Relaxed structures: InGaPSb

In InGaPSb, a fraction x of the Sb atoms was replaced by As. Every composition used one cell of 8 atoms with 2 of these sites, and the atoms and the lattice relaxed.

InGaPSb (Cm), relaxed in PBEsol (VASP):
{"group": "Cm", "cell": {"a": 14.048, "b": 4.231, "c": 7.328, "beta": 100.1}, "sites": [["Ga", "2a", 0.2423, 0, 0.7672], ["Ga", "2a", 0.2583, 0.5, 0.2269], ["In", "2a", 0.0122, 0.5, 0.5252], ["In", "2a", 0.4858, 0.5, 0.9787], ["P", "2a", 0.0715, 0, 0.7015], ["P", "2a", 0.3012, 0.5, 0.9244], ["Sb", "2a", 0.069, 0.5, 0.1848], ["Sb", "2a", 0.3097, 0, 0.4414]]}

InGaPSb (Cm), relaxed in WC (SIESTA):
{"group": "Cm", "cell": {"a": 14.143, "b": 4.261, "c": 7.379, "beta": 100.11}, "sites": [["Ga", "2a", 0.2425, 0, 0.7671], ["Ga", "2a", 0.2583, 0.5, 0.2277], ["In", "2a", 0.0118, 0.5, 0.5243], ["In", "2a", 0.4862, 0.5, 0.9789], ["P", "2a", 0.0712, 0, 0.7008], ["P", "2a", 0.3014, 0.5, 0.9249], ["Sb", "2a", 0.0689, 0.5, 0.1846], ["Sb", "2a", 0.3097, 0, 0.4417]]}

In2Ga2P2SbAs (Cm), relaxed in WC (SIESTA):
{"group": "Cm", "cell": {"a": 13.951, "b": 4.175, "c": 7.26, "beta": 100.01}, "sites": [["As", "2a", 0.3089, 0, 0.4434], ["Ga", "2a", 0.2449, 0, 0.7571], ["Ga", "2a", 0.2625, 0.5, 0.2457], ["In", "2a", 0.0016, 0.5, 0.5195], ["In", "2a", 0.4881, 0.5, 0.9751], ["P", "2a", 0.0709, 0, 0.6925], ["P", "2a", 0.3021, 0.5, 0.9278], ["Sb", "2a", 0.071, 0.5, 0.1889]]}

InGaPAs (Cm), relaxed in PBEsol (VASP):
{"group": "Cm", "cell": {"a": 13.563, "b": 4.079, "c": 7.056, "beta": 100.04}, "sites": [["As", "2a", 0.0702, 0.5, 0.1877], ["As", "2a", 0.3067, 0, 0.4379], ["Ga", "2a", 0.2472, 0, 0.7569], ["Ga", "2a", 0.2528, 0.5, 0.2427], ["In", "2a", 0.0033, 0.5, 0.5075], ["In", "2a", 0.4947, 0.5, 0.9922], ["P", "2a", 0.0712, 0, 0.6931], ["P", "2a", 0.3039, 0.5, 0.932]]}

InGaPAs (Cm), relaxed in WC (SIESTA):
{"group": "Cm", "cell": {"a": 13.662, "b": 4.11, "c": 7.11, "beta": 100.04}, "sites": [["As", "2a", 0.07, 0.5, 0.1876], ["As", "2a", 0.3068, 0, 0.438], ["Ga", "2a", 0.2472, 0, 0.7568], ["Ga", "2a", 0.2529, 0.5, 0.2428], ["In", "2a", 0.0034, 0.5, 0.5074], ["In", "2a", 0.4948, 0.5, 0.9923], ["P", "2a", 0.0708, 0, 0.6929], ["P", "2a", 0.3041, 0.5, 0.932]]}
